Relaxed structures: CdZnSn2O6

Shear strain was applied to CdZnSn2O6 between [0001] and [11-20]. The strain is the decrease of the right angle between them, in hundredths of a radian. Only the atoms relaxed in the strained cells.

CdZnSn2O6 (R3), +1.2% shear strain between [0001] and [11-20], relaxed in PBE (VASP):
10
Lattice="-4.8851 2.7093 1.5812 -4.9015 -0.0294 -3.1624 -4.918 -2.7681 1.5812" pbc="T T T"
O -6.172 1.1 -1.764
O -8.509 -0.904 -1.702
O -6.191 -2.145 -0.117
Sn -12.481 -0.075 -0.001
Zn -9.326 -0.043 0
Cd -5.436 -0.041 0
Sn -2.259 -0.014 -0.001
O -8.482 1.855 0.105
O -8.506 -1.08 1.593
O -6.161 0.906 1.886

CdZnSn2O6 (R3), +2.4% shear strain between [0001] and [11-20], relaxed in PBE (VASP):
10
Lattice="-4.8687 2.6799 1.5812 -4.9015 -0.0588 -3.1624 -4.9344 -2.7975 1.5812" pbc="T T T"
O -6.169 1.049 -1.765
O -8.519 -0.949 -1.705
O -6.208 -2.187 -0.118
Sn -12.48 -0.15 -0.001
Zn -9.323 -0.085 -0.001
Cd -5.438 -0.083 0
Sn -2.26 -0.028 -0.001
O -8.466 1.809 0.106
O -8.513 -1.119 1.593
O -6.149 0.86 1.892

CdZnSn2O6 (R3), +3.6% shear strain between [0001] and [11-20], relaxed in PBE (VASP):
10
Lattice="-4.8522 2.6505 1.5812 -4.9015 -0.0882 -3.1624 -4.9509 -2.8269 1.5812" pbc="T T T"
O -6.166 0.997 -1.766
O -8.528 -0.993 -1.709
O -6.225 -2.229 -0.118
Sn -12.478 -0.224 -0.002
Zn -9.319 -0.127 -0.002
Cd -5.441 -0.125 0.001
Sn -2.261 -0.042 -0.002
O -8.448 1.764 0.107
O -8.519 -1.158 1.593
O -6.137 0.815 1.898
